Relaxed structures: Nb4MoGe3

In Nb4MoGe3, every Nb atom was replaced by V, Zr, Hf or W. Each began in the structure of Nb4MoGe3, and the atoms and the lattice relaxed within its symmetry.

Nb4MoGe3 (I4/mcm), relaxed in PBEsol (our DFT code):
{"group": "I4/mcm", "cell": {"a": 10.046, "c": 5.066}, "sites": [["Ge", "4a", 0, 0, 0.25], ["Ge", "8h", 0.1636, 0.3364, 0.5], ["Mo", "4b", 0, 0.5, 0.25], ["Nb", "16k", 0.0773, 0.2242, 0]]}

Nb4MoGe3 (I4/mcm), relaxed in optPBE-vdW (VASP):
{"group": "I4/mcm", "cell": {"a": 10.171, "c": 5.137}, "sites": [["Ge", "4a", 0, 0, 0.25], ["Ge", "8h", 0.1638, 0.3362, 0.5], ["Mo", "4b", 0, 0.5, 0.25], ["Nb", "16k", 0.077, 0.2247, 0]]}

Nb4MoGe3 (I4/mcm), relaxed in r2SCAN+SOC (our DFT code):
{"group": "I4/mcm", "cell": {"a": 10.116, "c": 5.097}, "sites": [["Ge", "4a", 0, 0, 0.25], ["Ge", "8h", 0.1632, 0.3368, 0.5], ["Mo", "4b", 0, 0.5, 0.25], ["Nb", "16k", 0.0775, 0.2239, 0]]}

Nb4MoGe3 (I4/mcm), relaxed in HSE06 (our DFT code):
{"group": "I4/mcm", "cell": {"a": 10.079, "c": 5.071}, "sites": [["Ge", "4a", 0, 0, 0.25], ["Ge", "8h", 0.1634, 0.3366, 0.5], ["Mo", "4b", 0, 0.5, 0.25], ["Nb", "16k", 0.0773, 0.224, 0]]}

V4MoGe3 (I4/mcm), relaxed in PBEsol (our DFT code):
{"group": "I4/mcm", "cell": {"a": 9.498, "c": 4.888}, "sites": [["Ge", "4a", 0, 0, 0.25], ["Ge", "8h", 0.1721, 0.3279, 0.5], ["Mo", "4b", 0, 0.5, 0.25], ["V", "16k", 0.0725, 0.2292, 0]]}

V4MoGe3 (I4/mcm), relaxed in HSE06 (our DFT code):
{"group": "I4/mcm", "cell": {"a": 9.515, "c": 4.866}, "sites": [["Ge", "4a", 0, 0, 0.25], ["Ge", "8h", 0.1724, 0.3276, 0.5], ["Mo", "4b", 0, 0.5, 0.25], ["V", "16k", 0.0722, 0.2297, 0]]}

Zr4MoGe3 (I4/mcm), relaxed in PBEsol (our DFT code):
{"group": "I4/mcm", "cell": {"a": 10.475, "c": 5.247}, "sites": [["Ge", "4a", 0, 0, 0.25], ["Ge", "8h", 0.1551, 0.3449, 0.5], ["Mo", "4b", 0, 0.5, 0.25], ["Zr", "16k", 0.08, 0.2203, 0]]}

Zr4MoGe3 (I4/mcm), relaxed in HSE06 (our DFT code):
{"group": "I4/mcm", "cell": {"a": 10.519, "c": 5.291}, "sites": [["Ge", "4a", 0, 0, 0.25], ["Ge", "8h", 0.1546, 0.3454, 0.5], ["Mo", "4b", 0, 0.5, 0.25], ["Zr", "16k", 0.08, 0.22, 0]]}

Hf4MoGe3 (I4/mcm), relaxed in PBEsol (our DFT code):
{"group": "I4/mcm", "cell": {"a": 10.361, "c": 5.222}, "sites": [["Ge", "4a", 0, 0, 0.25], ["Ge", "8h", 0.1574, 0.3426, 0.5], ["Hf", "16k", 0.0788, 0.2202, 0], ["Mo", "4b", 0, 0.5, 0.25]]}

Hf4MoGe3 (I4/mcm), relaxed in HSE06 (our DFT code):
{"group": "I4/mcm", "cell": {"a": 10.42, "c": 5.274}, "sites": [["Ge", "4a", 0, 0, 0.25], ["Ge", "8h", 0.1568, 0.3432, 0.5], ["Hf", "16k", 0.0789, 0.22, 0], ["Mo", "4b", 0, 0.5, 0.25]]}

W4MoGe3 (I4/mcm), relaxed in PBEsol (our DFT code):
{"group": "I4/mcm", "cell": {"a": 9.814, "c": 4.948}, "sites": [["Ge", "4a", 0, 0, 0.25], ["Ge", "8h", 0.1683, 0.3317, 0.5], ["Mo", "4b", 0, 0.5, 0.25], ["W", "16k", 0.0762, 0.2297, 0]]}

W4MoGe3 (I4/mcm), relaxed in optPBE-vdW (VASP):
{"group": "I4/mcm", "cell": {"a": 9.938, "c": 5.022}, "sites": [["Ge", "4a", 0, 0, 0.25], ["Ge", "8h", 0.1687, 0.3313, 0.5], ["Mo", "4b", 0, 0.5, 0.25], ["W", "16k", 0.0758, 0.2308, 0]]}

W4MoGe3 (I4/mcm), relaxed in r2SCAN+SOC (our DFT code):
{"group": "I4/mcm", "cell": {"a": 9.845, "c": 4.968}, "sites": [["Ge", "4a", 0, 0, 0.25], ["Ge", "8h", 0.1681, 0.3319, 0.5], ["Mo", "4b", 0, 0.5, 0.25], ["W", "16k", 0.0766, 0.2293, 0]]}

W4MoGe3 (I4/mcm), relaxed in HSE06 (our DFT code):
{"group": "I4/mcm", "cell": {"a": 9.828, "c": 4.948}, "sites": [["Ge", "4a", 0, 0, 0.25], ["Ge", "8h", 0.1679, 0.3321, 0.5], ["Mo", "4b", 0, 0.5, 0.25], ["W", "16k", 0.0769, 0.2298, 0]]}

W4MoGe3 (I4/mcm), held on the lattice of Nb4MoGe3, relaxed in r2SCAN (our DFT code):
{"group": "I4/mcm", "cell": {"a": 10.116, "c": 5.096}, "sites": [["Ge", "4a", 0, 0, 0.25], ["Ge", "8h", 0.1684, 0.3316, 0.5], ["Mo", "4b", 0, 0.5, 0.25], ["W", "16k", 0.0764, 0.2329, 0]]}

W4MoGe3 (I4/mcm), held on the lattice of Nb4MoGe3, relaxed in PBEsol (our DFT code):
{"group": "I4/mcm", "cell": {"a": 10.046, "c": 5.067}, "sites": [["Ge", "4a", 0, 0, 0.25], ["Ge", "8h", 0.1686, 0.3314, 0.5], ["Mo", "4b", 0, 0.5, 0.25], ["W", "16k", 0.0759, 0.2323, 0]]}

W4MoGe3 (I4/mcm), held on the lattice of Nb4MoGe3, relaxed in HSE06 (our DFT code):
{"group": "I4/mcm", "cell": {"a": 10.081, "c": 5.069}, "sites": [["Ge", "4a", 0, 0, 0.25], ["Ge", "8h", 0.168, 0.332, 0.5], ["Mo", "4b", 0, 0.5, 0.25], ["W", "16k", 0.077, 0.2329, 0]]}
